Orthorhombic Hf3TiPt6 from first principles

This crystal was modelled from Hf2Pt3 (I4/mmm) by replacing 25% of the Hf by Ti in an ordered pattern.

VASP relaxed the cell in r2SCAN, with PBE PAW potentials (Ti_sv, Hf_pv, Pt), a 450 eV cutoff, Gaussian smearing of 0.1 eV. That geometry also served for optPBE-vdW (VASP). A copy was also relaxed with PBEsol (VASP) and the machine-learned potential MACE-MPA-0.

Computing times, on virtual CPUs of a shared Intel Xeon server
Method | k-points | One run
r2SCAN (VASP) | 6×7×7 | not given
r2SCAN (GPAW) | 6×7×7 | 7.8 min on 8 CPUs
PBEsol (VASP) | 6×7×7 | not given
optPBE-vdW (VASP) | 6×7×7 | not given
MACE-MPA-0 | n/a | under 1 s on 1 CPU
One run is the wall time to compute the 10-atom cell from scratch, at fixed geometry with those k-points, plus any analysis of its bands, orbitals and charges, which differs between methods.

optPBE-vdW is a nonlocal van der Waals functional whose exchange was fitted to molecular dimers. The density of states is a broadened average over interpolated bands, and can be 20% or more from the value at the Fermi level itself.

Formation energy (eV/atom): r2SCAN gives −1.152, PBEsol gives −1.057, MACE-MPA-0 gives −1.070
Volume per atom (Å³): r2SCAN gives 17.10, PBEsol gives 16.77, MACE-MPA-0 gives 17.41
Density of states within 0.4 eV of E_F (states/eV per atom): r2SCAN gives 0.48, PBEsol gives 0.52, optPBE-vdW gives 0.54

It has no band gap in r2SCAN.

At 0 K, MACE-MPA-0 finds it unstable, with imaginary vibration at the zone centre (down to 43i cm⁻¹). Its r2SCAN energy of mixing from Hf2Pt3 and Ti2Pt3 in the I4/mmm structure is +7 meV/atom.

The crystal is orthorhombic (Amm2). Its primitive cell in fractional coordinates:
a, b, c = 4.846, 4.838, 7.686 Å; α, β, γ = 108.34°, 90°, 90°
Ti 0 0.3852 0.7704
Hf 0.5 0.8899 0.7797
Hf 0.5 0.1107 0.2214
Hf 0 0.6073 0.2146
Pt 0 0.0005 0.0011
Pt 0.5 0.4988 0.9976
Pt 0 0.1983 0.3966
Pt 0.5 0.6941 0.3882
Pt 0.5 0.3073 0.6146
Pt 0 0.8079 0.6159